Relaxed structures: ZnIn2Te4

In strained ZnIn2Te4, one In atom in 10 (site 1 of 2) was replaced by Si or Sn. All runs used one cell of 35 atoms, in which the atoms and the lattice normal to the strained plane relaxed.

ZnIn2Te4 (I-4), under -1.6% of biaxial strain in the (001) plane, relaxed in PBE (VASP):
{"group": "I-4", "cell": {"a": 6.149, "c": 12.806}, "sites": [["In", "2b", 0, 0, 0.5], ["In", "2c", 0, 0.5, 0.25], ["Te", "8g", 0.2116, 0.7335, 0.8682], ["Zn", "2a", 0, 0, 0]]}

Si substituting for In (site 1 of 2) in ZnIn2Te4 (I-4), under -1.6% of biaxial strain in the (001) plane, 1 in 10, relaxed in PBE (VASP):
{"group": "I-4", "cell": {"a": 13.75, "c": 12.776}, "sites": [["In", "2d", 0, 0.5, 0.75], ["In", "8g", 0.0962, 0.3024, 0.0009], ["In", "8g", 0.1028, 0.803, 0.2497], ["Si", "2b", 0, 0, 0.5], ["Te", "8g", 0.0281, 0.1498, 0.8685], ["Te", "8g", 0.0483, 0.6689, 0.6319], ["Te", "8g", 0.0565, 0.6307, 0.1342], ["Te", "8g", 0.0619, 0.1399, 0.38], ["Te", "8g", 0.2302, 0.7534, 0.8663], ["Zn", "2a", 0, 0, 0], ["Zn", "8g", 0.103, 0.2983, 0.5038]]}

Sn substituting for In (site 1 of 2) in ZnIn2Te4 (I-4), under -1.6% of biaxial strain in the (001) plane, 1 in 10, relaxed in PBE (VASP):
{"group": "I-4", "cell": {"a": 13.75, "c": 12.85}, "sites": [["In", "2d", 0, 0.5, 0.75], ["In", "8g", 0.1003, 0.3001, 0.0001], ["In", "8g", 0.1007, 0.7987, 0.248], ["Sn", "2b", 0, 0, 0.5], ["Te", "8g", 0.032, 0.1485, 0.8685], ["Te", "8g", 0.0493, 0.6688, 0.6326], ["Te", "8g", 0.0513, 0.6305, 0.1306], ["Te", "8g", 0.0701, 0.1557, 0.3644], ["Te", "8g", 0.2314, 0.7489, 0.8674], ["Zn", "2a", 0, 0, 0], ["Zn", "8g", 0.0998, 0.301, 0.5016]]}
